Computed properties of NbPtCu4 (F-43m)

The starting structure is a calculated one from the Alexandria database (agm001173959).

Method
The geometry is from r2SCAN (VASP, 500 eV cutoff) under symmetry constraints. Single-point runs followed with the hybrid HSE06 (VASP). Values from the machine-learned potential PET-MAD-S 1.6 follow a separate relaxation.

Computing times, on virtual CPUs of a shared Intel Xeon server
Method | k-points | One run
r2SCAN (VASP) | 10×10×10 | not given
r2SCAN (GPAW) | 10×10×10 | 2.3 min on 4 CPUs
MS2 (VASP) | 10×10×10 | not given
HSE06 (VASP) | 8×8×8 | not given
PET-MAD-S 1.6 | n/a | under 1 s on 1 CPU
One run is the wall time to compute the 6-atom cell from scratch, at fixed geometry with those k-points, plus any analysis of its bands, orbitals and charges, which differs between methods. HSE06 (VASP) takes its exact exchange from every second k-point along each axis.

HSE06 tends to make a metal's bands too wide and its moments too large, so a GGA is often nearer to measurement. The density of states is a broadened average over interpolated bands, and can be 20% or more from the value at the Fermi level itself. The k-mesh alone can make changes of about 3% in the density of states, so its trend here is hardly resolved.

Properties
Property | Method and value
Formation energy (eV/atom) | r2SCAN gives −0.188, PET-MAD-S 1.6 gives −0.240
Volume per atom (Å³) | r2SCAN gives 12.87, PET-MAD-S 1.6 gives 12.84
Bulk modulus (GPa) | PET-MAD-S 1.6 gives 199
Density of states at E_F (states/eV per atom) | r2SCAN gives 0.56, HSE06 gives 0.39

It has no band gap in r2SCAN. It has none in HSE06 either.

Stability
At 0 K, PET-MAD-S 1.6 finds no imaginary vibration in a supercell of 48 atoms.

Structure
Cubic, F-43m (No. 216), with a = 6.759 Å
Cu 16e (0.125, 0.125, 0.625)
Nb 4a (0, 0, 0)
Pt 4c (1/4, 1/4, 1/4)